Relaxed structures: Cd2LaRh

A uniaxial stress strained Cd2LaRh along [010]. Positive strain is tensile. Indices refer to the conventional cell of the ordered crystal (Cmcm). The atoms and the rest of the lattice relaxed, so that the only stress is the imposed one.

Cd2LaRh (Cmcm), relaxed in r2SCAN (VASP):
{"group": "Cmcm", "cell": {"a": 4.252, "b": 9.828, "c": 8.709}, "sites": [["Cd", "8f", 0, 0.3507, 0.5407], ["La", "4c", 0, 0.0578, 0.75], ["Rh", "4c", 0, 0.2052, 0.25]]}

Cd2LaRh (Cmcm), +1% uniaxial strain along [010], relaxed in r2SCAN (VASP):
{"group": "Cmcm", "cell": {"a": 4.267, "b": 9.927, "c": 8.631}, "sites": [["Cd", "8f", 0, 0.3503, 0.5413], ["La", "4c", 0, 0.0569, 0.75], ["Rh", "4c", 0, 0.2038, 0.25]]}

Cd2LaRh (Cmcm), +1% uniaxial strain along [010], relaxed in PBEsol (GPAW):
{"group": "Cmcm", "cell": {"a": 4.065, "b": 9.896, "c": 8.719}, "sites": [["Cd", "8f", 0, 0.3531, 0.5423], ["La", "4c", 0, 0.0638, 0.75], ["Rh", "4c", 0, 0.2158, 0.25]]}

Cd2LaRh (Cmcm), +2% uniaxial strain along [010], relaxed in r2SCAN (VASP):
{"group": "Cmcm", "cell": {"a": 4.291, "b": 10.025, "c": 8.546}, "sites": [["Cd", "8f", 0, 0.3498, 0.5418], ["La", "4c", 0, 0.0558, 0.75], ["Rh", "4c", 0, 0.202, 0.25]]}

Cd2LaRh (Cmcm), +2% uniaxial strain along [010], relaxed in PBEsol (GPAW):
{"group": "Cmcm", "cell": {"a": 4.047, "b": 9.994, "c": 8.702}, "sites": [["Cd", "8f", 0, 0.3533, 0.543], ["La", "4c", 0, 0.0645, 0.75], ["Rh", "4c", 0, 0.2173, 0.25]]}

Cd2LaRh (Cmcm), +3% uniaxial strain along [010], relaxed in r2SCAN (VASP):
{"group": "Cmcm", "cell": {"a": 4.305, "b": 10.123, "c": 8.476}, "sites": [["Cd", "8f", 0, 0.3492, 0.5423], ["La", "4c", 0, 0.0551, 0.75], ["Rh", "4c", 0, 0.2006, 0.25]]}

Cd2LaRh (Cmcm), +3% uniaxial strain along [010], relaxed in PBEsol (GPAW) (doubtful: it relaxed to a cell whose proportions differ from the given one's by over 8%):
{"group": "Cmcm", "cell": {"a": 4.026, "b": 10.092, "c": 8.693}, "sites": [["Cd", "8f", 0, 0.3535, 0.5438], ["La", "4c", 0, 0.0654, 0.75], ["Rh", "4c", 0, 0.2193, 0.25]]}

Cd2LaRh (Cmcm), +3% uniaxial strain along [010], other dimensions held, relaxed in r2SCAN (VASP):
{"group": "Cmcm", "cell": {"a": 4.252, "b": 10.123, "c": 8.708}, "sites": [["Cd", "8f", 0, 0.3489, 0.5411], ["La", "4c", 0, 0.0546, 0.75], ["Rh", "4c", 0, 0.2022, 0.25]]}

Cd2LaRh (Cmcm), +3% uniaxial strain along [010], other dimensions held, relaxed in PBEsol (GPAW):
{"group": "Cmcm", "cell": {"a": 4.08, "b": 10.092, "c": 8.744}, "sites": [["Cd", "8f", 0, 0.3525, 0.5438], ["La", "4c", 0, 0.0646, 0.75], ["Rh", "4c", 0, 0.2178, 0.25]]}
